Relaxed structures: CdAs2

Biaxial strain was applied to CdAs2 in the (001) plane. Positive strain is tensile. The atoms and the rest of the lattice relaxed, so that the only stress is the imposed one.

CdAs2 (I4122), relaxed in PBEsol+D3(BJ) (GPAW):
{"group": "I4_122", "cell": {"a": 7.763, "c": 4.641}, "sites": [["As", "8f", 0.0538, 0.25, 0.625], ["Cd", "4a", 0, 0, 0]]}

CdAs2 (I4122), -1% biaxial strain in the (001) plane, relaxed in r2SCAN (VASP):
{"group": "I4_122", "cell": {"a": 7.973, "c": 4.747}, "sites": [["As", "8f", 0.0606, 0.25, 0.625], ["Cd", "4a", 0, 0, 0]]}

CdAs2 (I4122), -1% biaxial strain in the (001) plane, relaxed in PBEsol+D3(BJ) (GPAW):
{"group": "I4_122", "cell": {"a": 7.687, "c": 4.682}, "sites": [["As", "8f", 0.0523, 0.25, 0.625], ["Cd", "4a", 0, 0, 0]]}

CdAs2 (I4122), +1% biaxial strain in the (001) plane, relaxed in r2SCAN (VASP):
{"group": "I4_122", "cell": {"a": 8.134, "c": 4.677}, "sites": [["As", "8f", 0.0633, 0.25, 0.625], ["Cd", "4a", 0, 0, 0]]}

CdAs2 (I4122), +1% biaxial strain in the (001) plane, relaxed in PBEsol+D3(BJ) (GPAW):
{"group": "I4_122", "cell": {"a": 7.842, "c": 4.6}, "sites": [["As", "8f", 0.0552, 0.25, 0.625], ["Cd", "4a", 0, 0, 0]]}

CdAs2 (I4122), +1% biaxial strain in the (001) plane, relaxed in LDA (CP2K):
{"group": "I4_122", "cell": {"a": 7.959, "c": 4.609}, "sites": [["As", "8f", 0.0589, 0.25, 0.625], ["Cd", "4a", 0, 0, 0]]}

CdAs2 (I4122), +2% biaxial strain in the (001) plane, relaxed in r2SCAN (VASP):
{"group": "I4_122", "cell": {"a": 8.215, "c": 4.644}, "sites": [["As", "8f", 0.0646, 0.25, 0.625], ["Cd", "4a", 0, 0, 0]]}

CdAs2 (I4122), +2% biaxial strain in the (001) plane, relaxed in PBEsol+D3(BJ) (GPAW):
{"group": "I4_122", "cell": {"a": 7.92, "c": 4.562}, "sites": [["As", "8f", 0.0566, 0.25, 0.625], ["Cd", "4a", 0, 0, 0]]}

CdAs2 (I4122), +2% biaxial strain in the (001) plane, relaxed in LDA (CP2K):
{"group": "I4_122", "cell": {"a": 8.038, "c": 4.573}, "sites": [["As", "8f", 0.0603, 0.25, 0.625], ["Cd", "4a", 0, 0, 0]]}

CdAs2 (I4122), +2% biaxial strain in the (001) plane, other dimensions held, relaxed in r2SCAN (VASP):
{"group": "I4_122", "cell": {"a": 8.215, "c": 4.714}, "sites": [["As", "8f", 0.0651, 0.25, 0.625], ["Cd", "4a", 0, 0, 0]]}

CdAs2 (I4122), +2% biaxial strain in the (001) plane, other dimensions held, relaxed in PBEsol (VASP):
{"group": "I4_122", "cell": {"a": 8.117, "c": 4.674}, "sites": [["As", "8f", 0.0616, 0.25, 0.625], ["Cd", "4a", 0, 0, 0]]}

CdAs2 (I4122), +2% biaxial strain in the (001) plane, other dimensions held, relaxed in PBEsol+D3(BJ) (GPAW):
{"group": "I4_122", "cell": {"a": 7.92, "c": 4.641}, "sites": [["As", "8f", 0.0571, 0.25, 0.625], ["Cd", "4a", 0, 0, 0]]}

CdAs2 (I4122), +2% biaxial strain in the (001) plane, other dimensions held, relaxed in LDA (CP2K):
{"group": "I4_122", "cell": {"a": 8.038, "c": 4.647}, "sites": [["As", "8f", 0.0607, 0.25, 0.625], ["Cd", "4a", 0, 0, 0]]}
